Trigonal K2RbAu3Sb2 from first principles

This crystal was built from Rb3Au3Sb2 (R-3m) by replacing 66.7% of the Rb by K in an ordered pattern.

Structure relaxed by PBEsol in the program VASP. Also run on that structure: the hybrid HSE06@PBE (GPAW). Relaxed separately: the machine-learned potential PET-MAD-S 1.6.

Computing times, on virtual CPUs of a shared server
Method | k-points | One run
PBEsol (VASP) | 4×4×4 | not given
r2SCAN+D3(BJ) (VASP) | 4×4×4 | not given
HSE06@PBE (GPAW) | 3×3×3 | 3.1 min on 4 CPUs
PET-MAD-S 1.6 | n/a | under 1 s on 1 CPU
One run is the wall time to compute the 8-atom cell from scratch, at fixed geometry with those k-points, plus any analysis of its bands, orbitals and charges, which differs between methods.

The HSE06@PBE k-mesh misses a band edge, which was reached by a step of 0.09 eV along the PBEsol bands. In PBEsol, the valence edge lies off the points of symmetry and was only roughly located, which at times puts the hole mass 10% or more off.

Property | Method and value
Band gap (eV) | PBEsol gives 0.99, HSE06@PBE gives 1.46
Formation energy (eV/atom) | PBEsol gives −0.404, PET-MAD-S 1.6 gives −0.534
Volume per atom (Å³) | PBEsol gives 30.55, PET-MAD-S 1.6 gives 31.68
Bulk modulus (GPa) | PBEsol gives 21, PET-MAD-S 1.6 gives 23
Harmonic-mean electron mass (m_e) | PBEsol gives 0.234
Harmonic-mean hole mass (m_e) | PBEsol gives 0.43

In PBEsol the gap is indirect; the valence edge is mainly Sb p and Au d.

At 0 K, PBEsol finds no imaginary vibration at the zone centre. Its PBEsol energy of mixing from Rb3Au3Sb2 and K3Au3Sb2 in the R-3m structure is +11 meV/atom.

The crystal is trigonal (R3m). Its primitive cell in fractional coordinates:
a, b, c = 6.256, 6.256, 8.064 Å; α, β, γ = 112.83°, 112.83°, 60°
K 0.4987 0.4987 0.4961
K 0.0809 0.0809 0.2427
Rb 0.9197 0.9197 0.7592
Sb 0.2425 0.2425 0.7275
Sb 0.7571 0.7571 0.2714
Au 0.4999 0.0013 0.001
Au 0.0013 0.4999 0.001
Au 0.4999 0.4999 0.001